Relaxed structures from a DFT study of interstitial Li in Si3N4 (P63/m)

They can include metastable forms and reference structures, such as a clean host or a free molecule. Learned potentials proposed many of the starting structures, and made any amorphous part.

A periodic cell (LiN48Si36, charge +1), relaxed in r2SCAN:
85
Lattice="3.8028 -6.5866 5.8122 -7.6055 0 5.8122 -3.8028 -6.5866 -5.8122" pbc="T T T"
N -2.772 -8.775 -2.184
N -6.211 -6.387 -2.183
N -2.425 -4.602 -2.183
N -1.014 -10.998 -0.726
Si -3.587 -9.265 -0.73
N -5.174 -8.564 -0.729
N -9.017 -6.798 -0.726
N -1.407 -6.788 -0.728
Si -6.228 -5.437 -0.73
Si -1.592 -5.064 -0.73
N -4.828 -4.413 -0.728
N -1.377 -1.969 -0.726
Si -0.207 -10.498 0.73
N -7.607 -8.79 0.73
N -2.777 -8.765 0.721
N 0.006 -8.783 0.73
Si -6.013 -8.113 0.722
Si -8.986 -7.749 0.73
Si -1.377 -7.741 0.723
N -6.199 -6.389 0.721
N -2.431 -4.613 0.721
Si -4.018 -3.912 0.723
N -3.807 -2.193 0.73
Si -2.215 -1.52 0.73
Si -2.411 -12.022 2.179
Si -5.373 -11.632 2.166
N -3.791 -10.977 2.178
N -1.014 -11.004 2.178
Si -3.586 -9.257 2.172
N -5.18 -8.575 2.175
N -9.022 -6.797 2.177
N -1.395 -6.789 2.176
Si -6.222 -5.442 2.172
Si 1.349 -5.428 2.166
Si -9.205 -5.078 2.18
Si -1.6 -5.067 2.172
N -7.609 -4.406 2.178
N -4.834 -4.403 2.176
N -0.008 -4.384 2.178
Si -7.384 -2.709 2.166
Si 0.206 -2.666 2.179
N -1.374 -1.965 2.178
N -6.27 -11.265 3.623
Si -7.826 -10.469 3.639
Si -0.216 -10.506 3.633
N -7.602 -8.772 3.627
N -2.789 -8.76 3.627
N -0.012 -8.786 3.627
Si -6.006 -8.1 3.625
Si 1.571 -8.133 3.639
Si -8.99 -7.735 3.633
Si -1.392 -7.741 3.625
N -6.19 -6.381 3.627
N 1.483 -6.387 3.623
N -2.429 -4.625 3.628
Si -4.01 -3.924 3.625
N -3.795 -2.206 3.627
N -6.62 -2.114 3.623
Si -2.204 -1.523 3.633
Si -5.153 -1.163 3.639
Si -5.394 -11.66 5.089
N -3.809 -10.981 5.075
Si -3.595 -9.266 5.075
N -5.181 -8.565 5.079
N -1.402 -6.794 5.08
Si -6.225 -5.429 5.075
Si 1.386 -5.431 5.089
Si -1.587 -5.07 5.076
N -7.604 -4.387 5.075
N -4.825 -4.407 5.08
N 0.005 -4.398 5.075
Si -7.398 -2.675 5.089
N -6.226 -11.198 6.538
N -2.788 -8.766 6.531
Si -6.013 -8.104 6.528
Si -1.385 -7.746 6.528
N -6.195 -6.379 6.53
N 1.402 -6.383 6.538
N -2.424 -4.621 6.531
Si -4.009 -3.916 6.528
N -6.583 -2.186 6.538
N -5.136 -8.496 7.995
N -1.484 -6.791 7.994
N -4.787 -4.48 7.995
Li -3.812 -6.587 8.707

A periodic cell (LiN48Si36, charge +1), relaxed in r2SCAN:
85
Lattice="3.8028 -6.5866 5.8122 -7.6055 0 5.8122 -3.8028 -6.5866 -5.8122" pbc="T T T"
N -2.77 -8.8 -2.186
N -6.199 -6.408 -2.186
N -2.413 -4.635 -2.186
N -1.009 -11.028 -0.73
Si -3.585 -9.288 -0.734
N -5.173 -8.591 -0.734
N -9.013 -6.819 -0.731
N -1.393 -6.819 -0.735
Si -6.214 -5.456 -0.734
Si -1.583 -5.096 -0.732
N -4.817 -4.431 -0.735
N -1.363 -1.992 -0.731
Si -0.199 -10.526 0.722
N -7.598 -8.809 0.725
N -2.772 -8.786 0.715
N 0.011 -8.809 0.725
Si -6.002 -8.134 0.719
Si -8.981 -7.77 0.722
Si -1.372 -7.766 0.718
N -6.186 -6.411 0.716
N -2.424 -4.644 0.718
Si -4.007 -3.942 0.72
N -3.794 -2.222 0.729
Si -2.203 -1.544 0.722
Si -2.393 -12.046 2.176
Si -5.35 -11.645 2.173
N -3.77 -10.998 2.172
N -0.999 -11.027 2.174
Si -3.573 -9.277 2.17
N -5.171 -8.601 2.17
N -9.015 -6.827 2.174
N -1.384 -6.814 2.17
Si -6.212 -5.472 2.171
Si 1.342 -5.449 2.174
Si -9.201 -5.11 2.175
Si -1.596 -5.092 2.172
N -7.605 -4.442 2.173
N -4.828 -4.428 2.172
N -0.008 -4.402 2.174
Si -7.374 -2.749 2.174
Si 0.211 -2.685 2.175
N -1.368 -1.986 2.174
N -6.228 -11.246 3.622
Si -7.808 -10.52 3.636
Si -0.198 -10.526 3.628
N -7.6 -8.813 3.619
N -2.771 -8.783 3.625
N 0.014 -8.809 3.622
Si -6.005 -8.138 3.621
Si 1.597 -8.133 3.635
Si -8.981 -7.77 3.627
Si -1.366 -7.768 3.619
N -6.183 -6.414 3.625
N 1.433 -6.404 3.623
N -2.428 -4.647 3.627
Si -4.009 -3.937 3.622
N -6.588 -2.196 3.624
N -3.796 -2.218 3.62
Si -2.203 -1.544 3.628
Si -5.173 -1.187 3.636
Si -5.382 -11.68 5.084
N -3.795 -11.001 5.077
Si -3.586 -9.287 5.071
N -5.172 -8.586 5.074
N -1.388 -6.818 5.071
Si -6.215 -5.459 5.073
Si 1.385 -5.455 5.086
Si -1.585 -5.097 5.07
N -7.596 -4.421 5.08
N -4.816 -4.433 5.076
N 0.004 -4.418 5.081
Si -7.388 -2.706 5.086
N -6.217 -11.22 6.534
N -2.793 -8.77 6.535
Si -6.01 -8.139 6.522
Si -1.366 -7.776 6.525
N -6.159 -6.406 6.536
N 1.405 -6.408 6.536
N -2.436 -4.675 6.537
Si -4.008 -3.928 6.522
N -6.571 -2.215 6.535
Li -3.763 -6.58 7.914
N -5.113 -8.504 7.985
N -1.502 -6.811 7.986
N -4.774 -4.523 7.985

A periodic cell (LiN96Si72, charge +1), relaxed in r2SCAN:
169
Lattice="0 13.1731 0 11.4083 6.5866 0 -3.8028 6.5866 -11.6244" pbc="T T T"
N -2.43 8.552 -10.897
N 1.015 10.998 -10.903
N 3.802 10.976 -10.9
Si -2.213 11.656 -10.898
Si 5.39 11.654 -10.889
Si 2.42 12.015 -10.898
N -2.391 13.381 -10.903
N 5.218 13.38 -10.897
N 1.376 15.14 -10.903
Si -0.207 15.849 -10.898
Si 7.398 15.851 -10.889
N -2.788 17.588 -10.898
N 0.002 17.565 -10.9
N 4.822 17.58 -10.899
N 7.604 17.566 -10.9
Si 1.594 18.242 -10.897
Si -1.38 18.601 -10.889
Si 6.221 18.606 -10.897
N 1.406 19.967 -10.898
N 5.18 21.732 -10.899
Si 3.593 22.431 -10.896
N -1.41 6.379 -9.442
Si -1.59 8.104 -9.441
N 0 8.783 -9.448
N 2.785 8.762 -9.445
Si 0.208 10.499 -9.449
N -1.377 11.203 -9.447
N 6.229 11.205 -9.441
N 2.394 12.965 -9.447
Si -2.42 14.33 -9.448
Si 5.185 14.331 -9.441
Si 2.211 14.69 -9.448
N 6.589 15.349 -9.441
N -1.017 15.35 -9.447
N 3.802 15.368 -9.448
Si 4.012 17.085 -9.444
N 2.427 17.79 -9.445
N 6.195 19.553 -9.445
Si 1.382 20.916 -9.444
Si 6.014 21.278 -9.444
N 7.606 21.955 -9.448
Si 7.813 23.671 -9.441
Si -1.383 5.43 -7.988
N -2.426 8.557 -7.989
Si 3.593 9.261 -7.992
N 1.016 10.997 -7.995
N 3.803 10.979 -7.988
Si -2.212 11.656 -7.995
Si 5.394 11.656 -7.988
Si 2.42 12.016 -7.995
N -2.393 13.381 -7.994
N 5.211 13.381 -7.989
N 1.376 15.142 -7.994
Si -0.208 15.848 -7.995
Si 7.397 15.847 -7.987
N -0.001 17.564 -7.988
N 4.82 17.584 -7.992
N 7.606 17.564 -7.988
Si 1.591 18.241 -7.992
Si 6.223 18.604 -7.992
N 1.41 19.966 -7.991
N 5.178 21.729 -7.991
N 8.622 24.169 -7.99
N -1.412 6.379 -6.534
Si 1.385 7.74 -6.54
Si -1.59 8.104 -6.538
N 0.002 8.78 -6.536
N 2.783 8.766 -6.537
Si 0.208 10.495 -6.547
Si 7.813 10.498 -6.539
N -1.373 11.208 -6.538
N 6.23 11.206 -6.534
N 2.388 12.966 -6.539
Si 5.185 14.331 -6.538
Si 2.215 14.692 -6.547
N -1.015 15.345 -6.538
N 6.59 15.348 -6.533
N 3.803 15.371 -6.536
Si 4.012 17.088 -6.54
N 2.425 17.787 -6.538
N 6.2 19.553 -6.538
Si 8.985 20.919 -6.547
Si 6.011 21.277 -6.54
N 7.603 21.954 -6.536
N -0.004 4.386 -5.075
Si 1.59 5.064 -5.087
Si -1.385 5.429 -5.084
N 1.411 6.789 -5.085
N 5.173 8.557 -5.085
Si 3.591 9.264 -5.087
N 1.014 10.996 -5.087
N 3.8 10.984 -5.075
N 8.627 10.988 -5.083
Si 5.394 11.658 -5.084
Si 2.418 12.014 -5.094
N 5.202 13.381 -5.083
N 1.378 15.141 -5.086
N 8.987 15.151 -5.083
Si -0.206 15.847 -5.094
Si 7.399 15.846 -5.084
N 4.823 17.588 -5.085
N 7.612 17.564 -5.075
Si 9.195 18.245 -5.094
Si 6.227 18.605 -5.087
N 9.015 19.97 -5.086
N 2.423 4.605 -3.632
N 6.208 6.383 -3.632
Si 1.387 7.734 -3.634
Si 6.004 8.105 -3.634
N -0.002 8.77 -3.628
N 2.777 8.772 -3.632
N 7.596 8.79 -3.628
Si 0.219 10.466 -3.643
Si 7.812 10.509 -3.632
N 6.233 11.21 -3.632
N 2.324 12.971 -3.625
N 9.991 12.966 -3.632
Si 5.194 14.326 -3.632
Si 2.235 14.716 -3.643
Si 9.809 14.685 -3.632
N -0.987 15.286 -3.625
N 6.592 15.343 -3.632
N 3.814 15.373 -3.628
Si 4.017 17.094 -3.634
N 10.072 17.848 -3.625
Si 8.954 20.924 -3.643
Li -0.007 13.174 -2.914
Si -0.218 2.707 -2.168
N 0.001 4.403 -2.184
Si 1.598 5.075 -2.18
Si 6.214 5.433 -2.18
N 1.416 6.794 -2.18
N 5.175 8.55 -2.18
Si 3.595 9.252 -2.18
N 3.812 10.971 -2.184
N 8.631 10.988 -2.18
N 0.987 11.059 -2.187
Si 5.404 11.655 -2.178
Si 2.453 12.009 -2.168
Si 10.021 12.025 -2.178
N 5.2 13.377 -2.179
N 1.337 15.086 -2.186
N 8.985 15.155 -2.18
Si 7.392 15.839 -2.178
N 4.816 17.589 -2.18
N 7.594 17.56 -2.184
Si 9.173 18.216 -2.168
N 9.085 19.962 -2.187
Si 4.009 3.914 -0.728
N 2.421 4.609 -0.729
N 6.206 6.378 -0.729
Si 1.385 7.744 -0.728
Si 8.99 7.745 -0.718
Si 6.014 8.102 -0.728
N 0.004 8.787 -0.737
N 2.781 8.772 -0.729
N 7.608 8.775 -0.737
N 10.394 8.764 -0.725
Si 0.206 10.499 -0.718
Si 7.817 10.495 -0.725
N 6.234 11.203 -0.727
N 2.392 12.963 -0.725
N 9.997 12.971 -0.727
Si 5.181 14.328 -0.724
Si 2.212 14.688 -0.718
Si 9.818 14.695 -0.724
N 6.585 15.345 -0.727
N 3.796 15.369 -0.736
N 10.03 17.792 -0.725

A periodic cell (LiN48Si36, charge +1), relaxed in HSE06:
85
Lattice="3.8028 -6.5866 5.8122 -7.6055 0 5.8122 -3.8028 -6.5866 -5.8122" pbc="T T T"
N -2.772 -8.775 -2.184
N -6.211 -6.387 -2.183
N -2.425 -4.602 -2.183
N -1.014 -10.998 -0.726
Si -3.587 -9.265 -0.73
N -5.174 -8.564 -0.729
N -9.017 -6.798 -0.726
N -1.407 -6.788 -0.728
Si -6.228 -5.437 -0.73
Si -1.592 -5.064 -0.73
N -4.828 -4.413 -0.728
N -1.377 -1.969 -0.726
Si -0.207 -10.498 0.73
N -7.607 -8.79 0.73
N -2.777 -8.765 0.721
N 0.006 -8.783 0.73
Si -6.013 -8.113 0.722
Si -8.986 -7.749 0.73
Si -1.377 -7.741 0.723
N -6.199 -6.389 0.721
N -2.431 -4.613 0.721
Si -4.018 -3.912 0.723
N -3.807 -2.193 0.73
Si -2.215 -1.52 0.73
Si -2.411 -12.022 2.179
Si -5.373 -11.632 2.166
N -3.791 -10.977 2.178
N -1.014 -11.004 2.178
Si -3.586 -9.257 2.172
N -5.18 -8.575 2.175
N -9.022 -6.797 2.177
N -1.395 -6.789 2.176
Si -6.222 -5.442 2.172
Si 1.349 -5.428 2.166
Si -9.205 -5.078 2.18
Si -1.6 -5.067 2.172
N -7.609 -4.406 2.178
N -4.834 -4.403 2.176
N -0.008 -4.384 2.178
Si -7.384 -2.709 2.166
Si 0.206 -2.666 2.179
N -1.374 -1.965 2.178
N -6.27 -11.265 3.623
Si -7.826 -10.469 3.639
Si -0.216 -10.506 3.633
N -7.602 -8.772 3.627
N -2.789 -8.76 3.627
N -0.012 -8.786 3.627
Si -6.006 -8.1 3.625
Si 1.571 -8.133 3.639
Si -8.99 -7.735 3.633
Si -1.392 -7.741 3.625
N -6.19 -6.381 3.627
N 1.483 -6.387 3.623
N -2.429 -4.625 3.628
Si -4.01 -3.924 3.625
N -3.795 -2.206 3.627
N -6.62 -2.114 3.623
Si -2.204 -1.523 3.633
Si -5.153 -1.163 3.639
Si -5.394 -11.66 5.089
N -3.809 -10.981 5.075
Si -3.595 -9.266 5.075
N -5.181 -8.565 5.079
N -1.402 -6.794 5.08
Si -6.225 -5.429 5.075
Si 1.386 -5.431 5.089
Si -1.587 -5.07 5.076
N -7.604 -4.387 5.075
N -4.825 -4.407 5.08
N 0.005 -4.398 5.075
Si -7.398 -2.675 5.089
N -6.226 -11.198 6.538
N -2.788 -8.766 6.531
Si -6.013 -8.104 6.528
Si -1.385 -7.746 6.528
N -6.195 -6.379 6.53
N 1.402 -6.383 6.538
N -2.424 -4.621 6.531
Si -4.009 -3.916 6.528
N -6.583 -2.186 6.538
N -5.136 -8.496 7.995
N -1.484 -6.791 7.994
N -4.787 -4.48 7.995
Li -3.812 -6.587 8.707

A periodic cell (LiN48Si36, net moment 1 μB), relaxed in HSE06:
85
Lattice="3.8028 -6.5866 5.8122 -7.6055 0 5.8122 -3.8028 -6.5866 -5.8122" pbc="T T T"
N -2.773 -8.776 -2.181
N -6.209 -6.387 -2.182
N -2.422 -4.601 -2.18
N -1.013 -11 -0.722
Si -3.588 -9.266 -0.731
N -5.174 -8.564 -0.728
N -9.019 -6.796 -0.723
N -1.407 -6.789 -0.729
Si -6.226 -5.437 -0.729
Si -1.591 -5.065 -0.728
N -4.826 -4.413 -0.728
N -1.375 -1.968 -0.721
Si -0.209 -10.499 0.734
N -7.61 -8.788 0.73
N -2.78 -8.764 0.721
N 0.004 -8.783 0.729
Si -6.015 -8.113 0.72
Si -8.989 -7.746 0.731
Si -1.38 -7.74 0.721
N -6.198 -6.388 0.722
N -2.431 -4.613 0.721
Si -4.017 -3.911 0.724
N -3.807 -2.192 0.729
Si -2.213 -1.52 0.731
Si -2.413 -12.022 2.18
Si -5.379 -11.631 2.164
N -3.793 -10.977 2.177
N -1.015 -11.005 2.182
Si -3.589 -9.257 2.173
N -5.184 -8.576 2.172
N -9.024 -6.795 2.181
N -1.396 -6.79 2.174
Si -6.221 -5.441 2.171
Si 1.354 -5.432 2.163
Si -9.205 -5.073 2.18
Si -1.6 -5.067 2.171
N -7.608 -4.403 2.178
N -4.833 -4.402 2.173
N -0.006 -4.387 2.178
Si -7.385 -2.701 2.167
Si 0.207 -2.668 2.183
N -1.375 -1.969 2.181
N -6.265 -11.261 3.625
Si -7.825 -10.477 3.639
Si -0.213 -10.507 3.632
N -7.603 -8.775 3.627
N -2.788 -8.759 3.623
N -0.009 -8.787 3.628
Si -6.006 -8.104 3.624
Si 1.577 -8.133 3.642
Si -8.99 -7.737 3.634
Si -1.39 -7.741 3.625
N -6.188 -6.383 3.623
N 1.484 -6.387 3.624
N -2.428 -4.621 3.624
Si -4.01 -3.922 3.622
N -3.797 -2.203 3.627
N -6.62 -2.114 3.623
Si -2.203 -1.524 3.634
Si -5.158 -1.159 3.642
Si -5.395 -11.658 5.091
N -3.807 -10.981 5.076
Si -3.594 -9.265 5.071
N -5.18 -8.565 5.077
N -1.404 -6.794 5.075
Si -6.222 -5.432 5.074
Si 1.387 -5.434 5.092
Si -1.589 -5.071 5.074
N -7.602 -4.389 5.075
N -4.823 -4.407 5.076
N 0.004 -4.399 5.075
Si -7.396 -2.675 5.088
N -6.228 -11.198 6.54
N -2.789 -8.763 6.528
Si -6.013 -8.106 6.526
Si -1.386 -7.743 6.525
N -6.193 -6.381 6.528
N 1.404 -6.383 6.542
N -2.428 -4.622 6.526
Si -4.012 -3.916 6.53
N -6.584 -2.185 6.541
N -5.142 -8.5 7.993
N -1.484 -6.791 7.993
N -4.786 -4.479 7.994
Li -3.81 -6.588 8.707

A periodic cell (LiN48Si36, charge +1), relaxed in DD-RSH-CAM:
85
Lattice="3.8028 -6.5866 5.8122 -7.6055 0 5.8122 -3.8028 -6.5866 -5.8122" pbc="T T T"
N -2.778 -8.778 -2.183
N -6.21 -6.381 -2.184
N -2.42 -4.606 -2.182
N -1.008 -10.996 -0.727
Si -3.593 -9.265 -0.73
N -5.178 -8.56 -0.729
N -9.018 -6.804 -0.726
N -1.408 -6.795 -0.728
Si -6.225 -5.431 -0.73
Si -1.589 -5.069 -0.73
N -4.822 -4.411 -0.729
N -1.382 -1.965 -0.726
Si -0.201 -10.498 0.729
N -7.607 -8.79 0.729
N -2.783 -8.767 0.722
N 0.007 -8.783 0.729
Si -6.016 -8.108 0.722
Si -8.989 -7.754 0.73
Si -1.38 -7.747 0.723
N -6.198 -6.383 0.721
N -2.426 -4.617 0.722
Si -4.012 -3.912 0.722
N -3.807 -2.193 0.729
Si -2.218 -1.515 0.729
Si -2.408 -12.016 2.179
Si -5.37 -11.637 2.166
N -3.791 -10.977 2.179
N -1.008 -11.002 2.177
Si -3.592 -9.258 2.172
N -5.185 -8.571 2.175
N -9.024 -6.803 2.178
N -1.396 -6.795 2.176
Si -6.219 -5.436 2.172
Si 1.352 -5.422 2.166
Si -9.201 -5.083 2.18
Si -1.596 -5.072 2.173
N -7.609 -4.406 2.179
N -4.828 -4.4 2.175
N -0.008 -4.384 2.179
Si -7.39 -2.709 2.166
Si 0.2 -2.667 2.18
N -1.378 -1.961 2.178
N -6.265 -11.268 3.623
Si -7.82 -10.469 3.639
Si -0.21 -10.505 3.633
N -7.602 -8.772 3.625
N -2.795 -8.762 3.628
N -0.012 -8.786 3.626
Si -6.01 -8.095 3.625
Si 1.568 -8.127 3.639
Si -8.993 -7.741 3.633
Si -1.395 -7.747 3.626
N -6.188 -6.375 3.627
N 1.484 -6.381 3.623
N -2.425 -4.629 3.628
Si -4.004 -3.924 3.625
N -3.795 -2.206 3.626
N -6.626 -2.117 3.623
Si -2.207 -1.518 3.633
Si -5.156 -1.169 3.639
Si -5.391 -11.665 5.089
N -3.809 -10.981 5.076
Si -3.602 -9.267 5.075
N -5.186 -8.561 5.079
N -1.403 -6.801 5.08
Si -6.222 -5.424 5.075
Si 1.388 -5.426 5.089
Si -1.584 -5.075 5.076
N -7.604 -4.387 5.076
N -4.819 -4.404 5.079
N 0.005 -4.398 5.076
Si -7.404 -2.675 5.09
N -6.221 -11.202 6.538
N -2.794 -8.768 6.531
Si -6.017 -8.099 6.527
Si -1.388 -7.751 6.528
N -6.194 -6.373 6.53
N 1.403 -6.377 6.537
N -2.419 -4.625 6.532
Si -4.003 -3.916 6.528
N -6.589 -2.188 6.539
N -5.141 -8.492 7.994
N -1.485 -6.797 7.994
N -4.781 -4.478 7.994
Li -3.812 -6.587 8.707

A periodic cell (LiN48Si36, net moment 1 μB), relaxed in DD-RSH-CAM:
85
Lattice="3.8028 -6.5866 5.8122 -7.6055 0 5.8122 -3.8028 -6.5866 -5.8122" pbc="T T T"
N -2.779 -8.775 -2.18
N -6.203 -6.381 -2.183
N -2.416 -4.61 -2.178
N -1.005 -10.997 -0.724
Si -3.595 -9.268 -0.733
N -5.178 -8.558 -0.728
N -9.019 -6.802 -0.724
N -1.411 -6.797 -0.731
Si -6.221 -5.433 -0.729
Si -1.586 -5.072 -0.726
N -4.816 -4.412 -0.73
N -1.379 -1.964 -0.719
Si -0.202 -10.498 0.738
N -7.611 -8.787 0.729
N -2.789 -8.765 0.723
N 0.001 -8.782 0.728
Si -6.02 -8.106 0.718
Si -8.993 -7.75 0.73
Si -1.385 -7.744 0.721
N -6.194 -6.381 0.723
N -2.428 -4.619 0.721
Si -4.01 -3.909 0.726
N -3.809 -2.19 0.729
Si -2.219 -1.514 0.731
Si -2.413 -12.016 2.178
Si -5.377 -11.636 2.161
N -3.796 -10.976 2.177
N -1.012 -11.004 2.182
Si -3.599 -9.257 2.177
N -5.189 -8.568 2.171
N -9.026 -6.799 2.182
N -1.402 -6.797 2.176
Si -6.219 -5.435 2.171
Si 1.358 -5.426 2.161
Si -9.202 -5.076 2.178
Si -1.598 -5.072 2.171
N -7.608 -4.4 2.177
N -4.826 -4.402 2.173
N -0.006 -4.39 2.179
Si -7.398 -2.7 2.17
Si 0.2 -2.671 2.186
N -1.379 -1.968 2.179
N -6.251 -11.258 3.626
Si -7.812 -10.478 3.635
Si -0.204 -10.507 3.628
N -7.603 -8.777 3.628
N -2.791 -8.76 3.623
N -0.006 -8.788 3.628
Si -6.009 -8.102 3.627
Si 1.574 -8.128 3.645
Si -8.991 -7.743 3.633
Si -1.389 -7.748 3.627
N -6.185 -6.378 3.623
N 1.481 -6.381 3.622
N -2.423 -4.623 3.625
Si -4.003 -3.919 3.619
N -3.797 -2.2 3.626
N -6.624 -2.119 3.622
Si -2.205 -1.519 3.634
Si -5.162 -1.165 3.643
Si -5.386 -11.664 5.093
N -3.803 -10.982 5.077
Si -3.6 -9.266 5.067
N -5.183 -8.559 5.08
N -1.407 -6.8 5.075
Si -6.218 -5.427 5.075
Si 1.393 -5.428 5.093
Si -1.583 -5.076 5.074
N -7.601 -4.391 5.076
N -4.816 -4.405 5.076
N 0.006 -4.401 5.076
Si -7.404 -2.677 5.085
N -6.225 -11.204 6.537
N -2.798 -8.767 6.529
Si -6.022 -8.099 6.524
Si -1.392 -7.749 6.524
N -6.193 -6.375 6.529
N 1.407 -6.377 6.543
N -2.423 -4.627 6.524
Si -4.004 -3.914 6.532
N -6.593 -2.185 6.541
N -5.155 -8.503 7.992
N -1.482 -6.796 7.994
N -4.783 -4.474 7.994
Li -3.809 -6.588 8.707
